Tetragonal HfTaNi2 from first principles

This crystal was modelled from ScTaNi2 (P4/mmm; itself made from CuZr by substitution) by replacing Sc by Hf.

The geometry is from PBEsol (VASP, 450 eV cutoff) under symmetry constraints. Values from the machine-learned potential SevenNet-l3i5 follow a separate relaxation.

Computing times, on virtual CPUs of a shared server
Method | k-points | One run
PBEsol (VASP) | 12×12×6 | 87 s on 1 CPU
rSCAN (VASP) | 12×12×6 | 8.4 min on 1 CPU
SevenNet-l3i5 | n/a | under 1 s on 1 CPU
One run is the wall time to compute the 4-atom cell from scratch, at fixed geometry with those k-points, plus any analysis of its bands, orbitals and charges, which differs between methods.

A machine-learned potential finds that this structure, once disturbed, distorts and gains at least 53 meV per atom. The density of states is a broadened average over interpolated bands, and can be 20% or more from the value at the Fermi level itself. The properties listed below are for a state with no moment on Ni. The Fermi velocity is from interpolated bands, which at times puts it 10 to 20% too low.

Property | PBEsol | SevenNet-l3i5
Formation energy (eV/atom) | −0.255 | −0.310
Volume per atom (Å³) | 14.79 | 15.37
Bulk modulus (GPa) | n/a | 168
Density of states at E_F (states/eV per atom) | 0.97 | n/a
Mean Fermi velocity (10⁵ m/s) | 3.7 | n/a

It has no band gap in PBEsol, and the states at the Fermi level are mainly Ni d, Ta d and Hf d.

At 0 K, SevenNet-l3i5 finds it unstable, with imaginary vibration in a supercell of 16 atoms (down to 104i cm⁻¹).

{"space_group": "P4/mmm (No. 123)", "abc_angstrom": [3.079, 3.079, 6.238], "angles": [90, 90, 90], "sites": [["Hf", "1d", 0.5, 0.5, 0.5], ["Ni", "2g", 0, 0, 0.2225], ["Ta", "1c", 0.5, 0.5, 0]]}